ScAlGa (Imma)

This crystal was built from DyAl2 (Fd-3m) by replacing Dy by Sc, then replacing 50% of the Al by Ga in an ordered pattern.

The DFT code relaxed the cell in PBEsol, with the DFT code's soft PAW datasets, plane waves to 420 eV, Gaussian smearing of 0.1 eV. A copy was also relaxed with the machine-learned potential PET-OMAD-S and r2SCAN.

Computing times, on virtual CPUs of a shared Intel Xeon (Granite Rapids) server
Method | k-points | One run
PBEsol | 8×8×8 | 61 s on 1 CPU
r2SCAN | 8×8×8 | 1.9 min on 1 CPU
PET-OMAD-S | n/a | under 1 s on 1 CPU
One run is the wall time to compute the 6-atom cell from scratch, at fixed geometry with those k-points, plus any analysis of its bands, orbitals and charges, which differs between methods.

The density of states is a broadened average over interpolated bands, and can be 20% or more from the value at the Fermi level itself.

Formation energy (eV/atom): PBEsol gives −0.553, PET-OMAD-S gives −0.541, r2SCAN gives −0.580
Volume per atom (Å³): PBEsol gives 17.21, PET-OMAD-S gives 17.20, r2SCAN gives 17.47
Bulk modulus (GPa): PET-OMAD-S gives 85
Density of states within 0.4 eV of E_F (states/eV per atom): PBEsol gives 0.51, r2SCAN gives 0.46

It has no band gap in PBEsol, and the states at the Fermi level are mainly Sc d.

At 0 K, PBEsol finds no imaginary vibration at the zone centre. Its PBEsol energy of mixing from ScAl2 and ScGa2 in the Fd-3m structure is −23 meV/atom.

The crystal is orthorhombic (Imma). Its primitive cell in POSCAR format:
ScAlGa
1.0
4.2867 -3.0518 -0.013
4.2876 1.5159 -2.6256
4.2867 1.5372 2.6365
Ga Al Sc
2 2 2
Direct
0.625 0.625 0.125
0.125 0.625 0.625
0.625 0.125 0.625
0.625 0.625 0.625
0.2521 0.2479 0.2521
0.9979 0.0021 0.9979